HfZrAu10Ag4 (Cmmm)

HfZrAu10Ag4 was built from ZrPd5Ag2 (I4/mmm) by replacing Pd by Au, then replacing 50% of the Zr by Hf in an ordered pattern.

Method
We optimised the atoms and lattice with plane-wave PBEsol in VASP, keeping the symmetry. For comparison we relaxed it with the machine-learned potential SevenNet-l3i5.

Computing times, on virtual CPUs of a shared Intel Xeon server
Method | k-points | One run
PBEsol (VASP) | 6×6×6 | not given
r2SCAN (GPAW) | 6×6×6 | 14 min on 8 CPUs
MS1 (VASP) | 6×6×6 | not given
SevenNet-l3i5 | n/a | under 1 s on 1 CPU
One run is the wall time to compute the 16-atom cell from scratch, at fixed geometry with those k-points, plus any analysis of its bands, orbitals and charges, which differs between methods.

The density of states is a broadened average over interpolated bands, and can be 20% or more from the value at the Fermi level itself.

Properties
Method | Formation energy (eV/atom) | Volume per atom (Å³) | Bulk modulus (GPa) | Density of states within 0.4 eV of E_F (states/eV per atom)
PBEsol | −0.253 | 17.30 | n/a | 0.37
SevenNet-l3i5 | −0.258 | 18.43 | 136 | n/a

It has no band gap in PBEsol.

Stability
At 0 K, SevenNet-l3i5 finds no imaginary vibration in a supercell of 64 atoms.

Structure
The crystal is orthorhombic (Cmmm). Its primitive cell in extended XYZ format, in Å:
16
Lattice="4.2006 4.2006 0 4.2026 -4.2026 0 -2.1003 -2.1003 -7.8403" pbc="T T T"
Hf 0 0 0
Zr 4.202 -0.001 0
Au 2.101 -2.101 0
Au 2.1 2.1 0
Au 2.1 -4.213 -5.885
Au 2.103 0.01 -5.885
Au 4.2 -2.113 -1.955
Au 4.203 2.111 -1.955
Au 4.213 -2.1 -5.885
Au -0.01 -2.103 -5.885
Au 6.313 0.001 -1.955
Au 2.09 -0.003 -1.955
Ag 2.101 -2.101 -3.898
Ag 2.1 2.1 -3.878
Ag 0 0 -3.962
Ag 4.202 -0.001 -3.942